Trigonal Cu6Te3Se from first principles

This crystal was built from Pd3Te2 (R32) by replacing 25% of the Te by Se in an ordered pattern, then replacing Pd by Cu.

The geometry is from r2SCAN (500 eV cutoff) under symmetry constraints. Values from PBEsol and the machine-learned potential MACE-MPA-0 follow a separate relaxation.

Computing times, on virtual CPUs of a shared AMD EPYC server
Method | k-points | One run
r2SCAN | 6×6×6 | 2.5 min on 1 CPU
PBEsol | 6×6×6 | 96 s on 1 CPU
r2SCAN (second run) | 6×6×6 | 79 s on 1 CPU
MACE-MPA-0 | n/a | under 1 s on 1 CPU
One run is the wall time to compute the 10-atom cell from scratch, at fixed geometry with those k-points, plus any analysis of its bands, orbitals and charges, which differs between methods.

The density of states is a broadened average over interpolated bands, and can be 20% or more from the value at the Fermi level itself.

The crystal is trigonal, R3 (No. 146, hexagonal axes), with a = 6.381 Å, c = 16.270 Å. Its sites are Cu 9b (0.3178, 0.4245, 0.1631), 9b (0.2278, 0.2248, 0.0051); Se 3a (0, 0, 0.1356); Te 3a (0, 0, 0.6358), 3a (0, 0, 0.3600), 3a (0, 0, 0.8640).

Formation energy (eV/atom): r2SCAN gives −0.057, PBEsol gives −0.017, MACE-MPA-0 gives −0.072
Volume per atom (Å³): r2SCAN gives 19.12, PBEsol gives 18.32, MACE-MPA-0 gives 19.68
Bulk modulus (GPa): PBEsol gives 77, MACE-MPA-0 gives 54
Density of states at E_F (states/eV per atom): r2SCAN gives 0.72, PBEsol gives 0.72
Highest phonon at Γ (cm⁻¹): r2SCAN gives 220, PBEsol gives 234, MACE-MPA-0 gives 190

It has no band gap in r2SCAN, and the states at the Fermi level are mainly Te p and Cu d.

At 0 K, r2SCAN finds no imaginary vibration at the zone centre.